Relaxed structures: Hf2TaSe3Te3

Sheets with different numbers of layers were taken from layered Hf2TaSe3Te3, stacked as in the bulk. Each sheet stands free in vacuum, and its atoms and in-plane lattice relaxed.

Hf2TaSe3Te3 (Cm), relaxed in rVV10:
{"group": "Cm", "cell": {"a": 14.794, "b": 3.806, "c": 9.367, "beta": 108.68}, "sites": [["Hf", "2a", 0.0001, 0, 0.9929], ["Hf", "2a", 0.3323, 0, 0.6542], ["Se", "2a", 0.0235, 0.5, 0.806], ["Se", "2a", 0.1416, 0, 0.5189], ["Se", "2a", 0.3609, 0.5, 0.4722], ["Ta", "2a", 0.1717, 0.5, 0.3419], ["Te", "2a", 0.2057, 0, 0.1387], ["Te", "2a", 0.2938, 0.5, 0.8633], ["Te", "2a", 0.4704, 0, 0.2119]]}

A sheet of Hf2TaSe3Te3 (Cm), 1 layer, relaxed in r2SCAN+D3(BJ):
9
Lattice="3.7696 0 0 -1.8848 9.7966 0 0 0 16.6371" pbc="T T F"
Te 1.885 7.58 6.492
Te 1.885 1.201 6.556
Se 0 4.291 6.849
Ta 1.885 3.322 8.374
Hf 0 6.46 8.37
Hf 1.885 9.76 8.364
Se 1.885 5.45 9.922
Se 0 8.687 9.87
Te 0 2.233 10.159

A sheet of Hf2TaSe3Te3 (Cm), 1 layer, relaxed in rVV10:
9
Lattice="3.8005 0 0 -1.9002 9.8882 0 0 0 16.6371" pbc="T T F"
Te 1.9 1.207 6.52
Te 1.9 7.651 6.461
Se 0 4.334 6.81
Ta 1.9 3.355 8.368
Hf 0 6.517 8.376
Hf 1.9 9.855 8.368
Se 0 8.77 9.903
Se 1.9 5.5 9.957
Te 0 2.251 10.191

A sheet of Hf2TaSe3Te3 (Cm), 2 layers, relaxed in r2SCAN+D3(BJ):
18
Lattice="3.7662 0 0 -1.8831 9.7878 0 0 0 23.2596" pbc="T T F"
Te 1.883 1.204 6.548
Te 1.883 7.575 6.493
Se 0 4.304 6.83
Ta 1.883 3.338 8.359
Hf 0 6.459 8.373
Hf 1.883 9.752 8.358
Se 1.883 5.447 9.929
Se 0 8.682 9.877
Te 0 2.239 10.12
Te 1.883 1.022 13.15
Te 0 4.445 13.186
Se 1.883 7.544 13.455
Hf 1.883 3.215 14.998
Ta 0 6.57 14.98
Hf 1.883 9.694 15.013
Se 0 2.141 16.505
Se 0 8.678 16.56
Te 1.883 5.487 16.777

A sheet of Hf2TaSe3Te3 (Cm), 2 layers, relaxed in rVV10:
18
Lattice="3.803 0 0 -1.9015 9.8928 0 0 0 23.2596" pbc="T T F"
Te 1.902 1.212 6.509
Te 1.902 7.655 6.456
Se 0 4.355 6.782
Ta 1.902 3.382 8.346
Hf 0 6.523 8.372
Hf 1.902 9.853 8.355
Se 0 8.773 9.907
Se 1.902 5.507 9.96
Te 0 2.261 10.138
Te 1.902 1.029 13.131
Te 0 4.49 13.159
Se 1.902 7.632 13.419
Hf 1.902 3.252 15.01
Ta 0 6.646 14.977
Hf 1.902 9.792 15.03
Se 0 2.166 16.545
Se 0 8.77 16.605
Te 1.902 5.547 16.812
